Crystal record: SbVAs2Br2 (P-6m2)

The starting structure is that of WSe2 (P6_3/mmc), with W replaced by equal parts of Sb and V and Se replaced by equal parts of As and Br in one ordered arrangement.

How was it computed?
The geometry is from PBE+D3(BJ) (VASP, 500 eV cutoff) under symmetry constraints. Single-point runs followed with LAK (VASP).

Computing times, on virtual CPUs of a shared server
Method | k-points | One run
PBE+D3(BJ) (VASP) | 12×12×3 | 2.7 min on 2 CPUs
LAK (VASP) | 12×12×3 | 15 min on 2 CPUs
One run is the wall time to compute the 6-atom cell from scratch, at fixed geometry with those k-points, plus any analysis of its bands, orbitals and charges, which differs between methods.

A machine-learned potential finds that this structure, once disturbed, distorts and gains at least 79 meV per atom. The density of states is a broadened average over interpolated bands, and can be 20% or more from the value at the Fermi level itself. The formation energy's elemental references include the Br2 molecule. Bulk SbVAs2Br2 was computed with parallel spins. At its relaxed geometry under PBE+D3(BJ), the lower of two antiparallel starts ends within 15 meV per magnetic atom, so the true order is left open.

What does the calculation predict?
Method | Formation energy (eV/atom) | Spin moment per atom (μB) | Volume per atom (Å³) | Density of states at E_F (states/eV per atom)
PBE+D3(BJ) | −0.194 | 0.14 | 24.36 | 0.44
LAK | n/a | 0.14 | n/a | 0.34

It has no band gap in PBE+D3(BJ), and the states at the Fermi level are mainly V d and Br p.

Where are the atoms?
The crystal is hexagonal (P-6m2). Its primitive cell in extended XYZ format, in Å:
6
Lattice="3.6516 0 0 -1.8258 3.1624 0 0 0 12.6557" pbc="T T T"
V 1.826 1.054 6.328
As 0 2.108 7.605
As 0 2.108 5.051
Br 1.826 1.054 2.162
Br 1.826 1.054 10.494
Sb 0 2.108 0